Crystal record: Cu3Bi (Pmmn)

This crystal was modelled from Cu3Sn (Pmmn) by replacing Sn by Bi.

Method
We optimised the atoms and lattice with plane-wave r2SCAN in VASP, keeping the symmetry. We then ran the hybrid HSE06 (VASP) on the result. For comparison we relaxed it with PBEsol (VASP) and the machine-learned potential PET-OMat-S.

Computing times, on virtual CPUs of a shared Intel Xeon server
Method | k-points | One run
r2SCAN (VASP) | 9×7×8 | not given
r2SCAN (GPAW) | 9×7×8 | 3.6 min on 8 CPUs
PBEsol (VASP) | 9×7×8 | not given
MS-PBEl (VASP) | 9×7×8 | not given
HSE06 (VASP) | 8×6×8 | not given
PET-OMat-S | n/a | under 1 s on 1 CPU
One run is the wall time to compute the 8-atom cell from scratch, at fixed geometry with those k-points, plus any analysis of its bands, orbitals and charges, which differs between methods. HSE06 (VASP) takes its exact exchange from every second k-point along each axis.

HSE06 tends to make a metal's bands too wide and its moments too large, so a GGA is often nearer to measurement. The density of states is a broadened average over interpolated bands, and can be 20% or more from the value at the Fermi level itself.

Structure
The crystal is orthorhombic (Pmmn). Its primitive cell in JSON:
{"lattice_angstrom": [[4.175, 0.0, 0.0], [0.0, 5.4127, 0.0], [0.0, 0.0, 5.7123]], "species": ["Cu", "Cu", "Cu", "Cu", "Cu", "Cu", "Bi", "Bi"], "fractional": [[0.5, 0.5, 0.2702], [0.0, 0.0, 0.7298], [0.5, 0.7604, 0.6272], [0.0, 0.7396, 0.3728], [0.5, 0.2396, 0.6272], [0.0, 0.2604, 0.3728], [0.5, 0.0, 0.1397], [0.0, 0.5, 0.8603]]}

Stability
At 0 K, PET-OMat-S finds no imaginary vibration in a supercell of 64 atoms. In r2SCAN it is unstable against its elements.

Properties
Property | Method and value
Formation energy (eV/atom) | r2SCAN gives 0.181, PBEsol gives 0.137, PET-OMat-S gives 0.138
Volume per atom (Å³) | r2SCAN gives 16.14, PBEsol gives 15.70, PET-OMat-S gives 16.36
Bulk modulus (GPa) | PET-OMat-S gives 87
Density of states at E_F (states/eV per atom) | r2SCAN gives 0.36, HSE06 gives 0.29, PBEsol gives 0.37

It has no band gap in r2SCAN. It has none in HSE06 either.